Crystal record: Pt4Pb7Sb (R3)

Pt4Pb7Sb was derived from Pt4Bi7Sb (R3; itself made from PtBi2 by substitution) by replacing Bi by Pb.

GPAW relaxed the cell in PBEsol, with GPAW's PBE PAW data sets, plane waves to 550 eV, Gaussian smearing of 0.1 eV. A copy was also relaxed with the machine-learned potential PET-MAD-S 1.6 and PBE (VASP).

Computing times, on virtual CPUs of a shared server
Method | k-points | One run
PBEsol (GPAW) | 5×5×5 | 2.6 min on 8 CPUs
PBE (VASP) | 5×5×5 | not given
revTPSS (VASP) | 5×5×5 | not given
PET-MAD-S 1.6 | n/a | under 1 s on 1 CPU
One run is the wall time to compute the 12-atom cell from scratch, at fixed geometry with those k-points, plus any analysis of its bands, orbitals and charges, which differs between methods.

The density of states is a broadened average over interpolated bands, and can be 20% or more from the value at the Fermi level itself.

data_Pt4Pb7Sb
_symmetry_space_group_name_H-M 'R3'
_symmetry_Int_Tables_number 146
_cell_length_a 9.278
_cell_length_b 9.278
_cell_length_c 12.013
_cell_angle_alpha 90
_cell_angle_beta 90
_cell_angle_gamma 120
loop_
_atom_site_label
_atom_site_fract_x
_atom_site_fract_y
_atom_site_fract_z
Sb1 0 0 0.1213
Pt1 0.3217 0.1614 0.166
Pt2 0 0 0.5048
Pb1 0.0731 0.4262 0.2926
Pb2 0.3163 0.4131 0.0428
Pb3 0 0 0.8697

Formation energy (eV/atom): PBEsol gives −0.157, PET-MAD-S 1.6 gives −0.216, PBE gives −0.176
Volume per atom (Å³): PBEsol gives 24.88, PET-MAD-S 1.6 gives 25.54, PBE gives 26.23
Bulk modulus (GPa): PET-MAD-S 1.6 gives 76
Density of states within 0.4 eV of E_F (states/eV per atom): PBEsol gives 0.49, PBE gives 0.51

It has no band gap in PBEsol, and the states at the Fermi level are mainly Pb p and Pt d.

At 0 K, PET-MAD-S 1.6 finds no imaginary vibration at the zone centre.